Relaxed structures: Zr3CoGe2

Films of Zr3CoGe2 with (001) faces were cut to different thicknesses. Each has the bulk's composition, and bare surfaces. Indices refer to the conventional cell of the ordered crystal (Pnma). The in-plane lattice was held at the bulk's, and all atoms relaxed.

Zr3CoGe2 (Pnma), relaxed in PBEsol:
{"group": "Pnma", "cell": {"a": 10.647, "b": 3.878, "c": 10.369}, "sites": [["Co", "4c", 0.134, 0.25, 0.3614], ["Ge", "4c", 0.0164, 0.75, 0.3112], ["Ge", "4c", 0.1913, 0.75, 0.006], ["Zr", "4c", 0.0505, 0.25, 0.1246], ["Zr", "4c", 0.1208, 0.75, 0.5626], ["Zr", "4c", 0.2164, 0.25, 0.8063]]}

The (001) surface of Zr3CoGe2 (Pnma), 5.2 Å film, relaxed in r2SCAN:
12
Lattice="10.7189 0 0 0 3.8926 0 0 0 17.0159" pbc="T T F"
Ge 10.282 0.973 6.664
Zr 7.535 0.973 6.932
Co 9.121 2.919 7.282
Zr 5.098 2.919 7.378
Zr 1.215 2.919 7.595
Ge 3.292 0.973 8.015
Ge 7.427 2.919 9.001
Zr 9.504 0.973 9.421
Zr 5.621 0.973 9.638
Co 1.598 0.973 9.734
Zr 3.184 2.919 10.084
Ge 0.437 2.919 10.351

The (001) surface of Zr3CoGe2 (Pnma), 5.2 Å film, relaxed in PBEsol:
12
Lattice="10.6467 0 0 0 3.8777 0 0 0 17.0159" pbc="T T F"
Ge 10.212 0.969 6.678
Zr 7.47 0.969 6.977
Co 9.053 2.908 7.309
Zr 5.082 2.908 7.394
Zr 1.211 2.908 7.603
Ge 3.27 0.969 7.98
Ge 7.377 2.908 9.036
Zr 9.435 0.969 9.412
Zr 5.565 0.969 9.621
Co 1.594 0.969 9.707
Zr 3.177 2.908 10.038
Ge 0.434 2.908 10.337

The (001) surface of Zr3CoGe2 (Pnma), 10.4 Å film, relaxed in r2SCAN:
24
Lattice="10.7189 0 0 0 3.8926 0 0 0 22.2003" pbc="T T F"
Ge 10.374 0.973 6.526
Zr 7.556 0.973 6.703
Co 9.177 2.919 7.047
Zr 5.037 2.919 7.363
Zr 1.23 2.919 7.753
Ge 3.392 0.973 8.304
Ge 7.482 2.919 8.74
Zr 9.451 0.973 9.227
Co 1.43 0.973 9.667
Zr 5.87 0.973 9.825
Ge 0.243 2.919 10.423
Zr 3.071 2.919 10.447
Ge 5.602 2.919 11.777
Zr 8.431 2.919 11.753
Zr 0.511 0.973 12.376
Co 6.789 0.973 12.533
Zr 4.091 0.973 12.973
Ge 2.123 2.919 13.46
Ge 8.752 0.973 13.896
Zr 6.59 2.919 14.447
Zr 10.396 2.919 14.837
Co 3.818 2.919 15.154
Zr 2.196 0.973 15.498
Ge 5.014 0.973 15.675

The (001) surface of Zr3CoGe2 (Pnma), 10.4 Å film, relaxed in PBEsol:
24
Lattice="10.6467 0 0 0 3.8777 0 0 0 22.2003" pbc="T T F"
Ge 10.309 0.969 6.587
Zr 7.49 0.969 6.797
Co 9.117 2.908 7.112
Zr 5.027 2.908 7.409
Zr 1.228 2.908 7.794
Ge 3.379 0.969 8.323
Ge 7.432 2.908 8.811
Zr 9.368 0.969 9.27
Co 1.419 0.969 9.668
Zr 5.819 0.969 9.839
Ge 0.24 2.908 10.437
Zr 3.05 2.908 10.453
Zr 8.373 2.908 11.748
Ge 5.563 2.908 11.764
Zr 0.495 0.969 12.361
Co 6.743 0.969 12.533
Zr 4.045 0.969 12.93
Ge 2.109 2.908 13.389
Ge 8.703 0.969 13.877
Zr 6.552 2.908 14.406
Zr 10.351 2.908 14.791
Co 3.794 2.908 15.088
Zr 2.167 0.969 15.404
Ge 4.986 0.969 15.613

The (001) surface of Zr3CoGe2 (Pnma), 15.6 Å film, relaxed in r2SCAN:
36
Lattice="10.7189 0 0 0 3.8926 0 0 0 27.3847" pbc="T T F"
Ge 10.305 0.973 6.482
Zr 7.486 0.973 6.642
Co 9.13 2.919 7.002
Zr 4.931 2.919 7.297
Zr 1.138 2.919 7.726
Ge 3.273 0.973 8.253
Ge 7.396 2.919 8.645
Zr 9.368 0.973 9.177
Zr 5.785 0.973 9.743
Co 1.401 0.973 9.77
Ge 0.189 2.919 10.41
Zr 3.027 2.919 10.383
Zr 8.365 2.919 11.624
Ge 5.509 2.919 11.722
Zr 0.577 0.973 12.339
Co 6.794 0.973 12.288
Zr 4.072 0.973 13.061
Ge 8.707 0.973 13.723
Ge 2.012 2.919 13.662
Zr 6.646 2.919 14.324
Zr 10.142 2.919 15.045
Co 3.925 2.919 15.097
Ge 5.21 0.973 15.663
Zr 2.354 0.973 15.761
Zr 7.692 0.973 17.002
Ge 10.53 0.973 16.975
Zr 4.934 2.919 17.642
Co 9.318 2.919 17.615
Zr 1.351 2.919 18.208
Ge 3.323 0.973 18.739
Ge 7.446 2.919 19.131
Zr 9.581 0.973 19.659
Zr 5.788 0.973 20.088
Co 1.589 0.973 20.383
Zr 3.233 2.919 20.743
Ge 0.414 2.919 20.903

The (001) surface of Zr3CoGe2 (Pnma), 15.6 Å film, relaxed in PBEsol:
36
Lattice="10.6467 0 0 0 3.8777 0 0 0 27.3847" pbc="T T F"
Ge 10.235 0.969 6.583
Zr 7.415 0.969 6.777
Co 9.06 2.908 7.104
Zr 4.919 2.908 7.39
Zr 1.133 2.908 7.813
Ge 3.253 0.969 8.312
Ge 7.344 2.908 8.764
Zr 9.292 0.969 9.261
Co 1.384 0.969 9.81
Zr 5.728 0.969 9.798
Zr 3.005 2.908 10.434
Ge 0.183 2.908 10.463
Zr 8.307 2.908 11.665
Ge 5.474 2.908 11.752
Co 6.731 0.969 12.338
Zr 0.554 0.969 12.367
Zr 4.026 0.969 13.042
Ge 1.998 2.908 13.639
Ge 8.648 0.969 13.745
Zr 6.621 2.908 14.343
Co 3.916 2.908 15.046
Zr 10.093 2.908 15.018
Ge 5.173 0.969 15.633
Zr 2.34 0.969 15.72
Ge 10.464 0.969 16.922
Zr 7.641 0.969 16.951
Zr 4.919 2.908 17.586
Co 9.263 2.908 17.575
Zr 1.355 2.908 18.124
Ge 3.302 0.969 18.621
Ge 7.394 2.908 19.073
Zr 9.514 0.969 19.571
Zr 5.728 0.969 19.995
Co 1.587 0.969 20.281
Zr 3.232 2.908 20.607
Ge 0.412 2.908 20.802
